Mg2AlGa3S4Se4 (P1)

Mg2AlGa3S4Se4 was modelled from MnGa2S2Se2 (P1) by replacing Mn by Mg, then replacing 25% of the Ga by Al in an ordered pattern.

How was it computed?
We optimised the atoms and lattice with plane-wave HSE06 in our DFT code. For comparison we relaxed it with r2SCAN (our DFT code) and the machine-learned potential PET-OMAD-S.

Computing times, on virtual CPUs of a shared AMD EPYC server
Method | k-points | One run
HSE06 (our DFT code) | 5×4×4 | 96 s on 6 CPUs
r2SCAN (our DFT code) | 5×4×4 | 3.5 min on 1 CPU
mBJ (VASP) | 5×4×4 | not given
TASK (VASP) | 5×4×4 | not given
DD-RSH-CAM (our DFT code) | 3×3×2 | 90 s on 2 CPUs
PET-OMAD-S | n/a | under 1 s on 1 CPU
One run is the wall time to compute the 14-atom cell from scratch, at fixed geometry with those k-points, plus any analysis of its bands, orbitals and charges, which differs between methods. One run of DD-RSH-CAM (our DFT code) leaves out the run for its permittivity.

The formation energy's elemental references include the S8 molecule.

What does the calculation predict?
Method | Band gap (eV) | Formation energy (eV/atom) | Volume per atom (Å³) | Bulk modulus (GPa)
HSE06 | 3.37 | −1.043 | 24.07 | n/a
r2SCAN | 2.92 | −1.082 | 23.89 | n/a
PET-OMAD-S | n/a | −0.894 | 23.30 | 37

In HSE06 the gap is nearly direct in this ordered cell.

What is known of its stability?
At 0 K, PBEsol in our DFT code finds no imaginary vibration at the zone centre.

Where are the atoms?
The crystal is triclinic (P1). Its primitive cell in extended XYZ format, in Å:
14
Lattice="2.8668 -2.7459 5.2482 -2.7881 2.9377 5.2559 -5.6395 -5.6761 -0.0058" pbc="T T T"
S -1.315 -4.188 6.593
S -6.949 -4.162 6.592
S -4.31 -4.097 3.895
S -1.432 -1.18 9.16
Mg -2.769 -8.396 5.249
Mg -2.778 -2.726 5.259
Al -2.689 -5.45 7.869
Ga 0.083 -2.708 2.624
Ga -5.598 -5.446 5.241
Ga 0.052 -5.456 5.236
Se -1.325 -1.152 3.812
Se -4.087 -3.907 9.048
Se -4.272 -1.165 6.692
Se -4.25 -6.827 6.685